Relaxed structures: Ti4MoSi3

In Ti4MoSi3 at 2 GPa, every Ti atom was replaced by V or Ta. Each began in the structure of Ti4MoSi3, and the atoms and the lattice relaxed at 2 GPa within its symmetry.

V4MoSi3 (Cmmm), at 2 GPa, relaxed in r2SCAN (VASP) (doubtful):
{"group": "Cmmm", "cell": {"a": 5.453, "b": 11.078, "c": 3.466}, "sites": [["Mo", "2d", 0, 0, 0.5], ["Si", "2c", 0, 0.5, 0.5], ["Si", "4j", 0, 0.2393, 0.5], ["V", "8p", 0.2329, 0.3689, 0]]}

V4MoSi3 (Cmmm), at 2 GPa, relaxed in PBEsol (VASP):
{"group": "Cmmm", "cell": {"a": 5.473, "b": 11.362, "c": 3.314}, "sites": [["Mo", "2d", 0, 0, 0.5], ["Si", "2c", 0, 0.5, 0.5], ["Si", "4j", 0, 0.2366, 0.5], ["V", "8p", 0.2276, 0.3696, 0]]}

Ta4MoSi3 (Cmmm), at 2 GPa, relaxed in r2SCAN (VASP):
{"group": "Cmmm", "cell": {"a": 5.994, "b": 11.821, "c": 3.529}, "sites": [["Mo", "2d", 0, 0, 0.5], ["Si", "2c", 0, 0.5, 0.5], ["Si", "4j", 0, 0.2346, 0.5], ["Ta", "8p", 0.2325, 0.3701, 0]]}

Ta4MoSi3 (Cmmm), at 2 GPa, relaxed in PBEsol (VASP):
{"group": "Cmmm", "cell": {"a": 6.002, "b": 11.765, "c": 3.491}, "sites": [["Mo", "2d", 0, 0, 0.5], ["Si", "2c", 0, 0.5, 0.5], ["Si", "4j", 0, 0.2353, 0.5], ["Ta", "8p", 0.2332, 0.3705, 0]]}
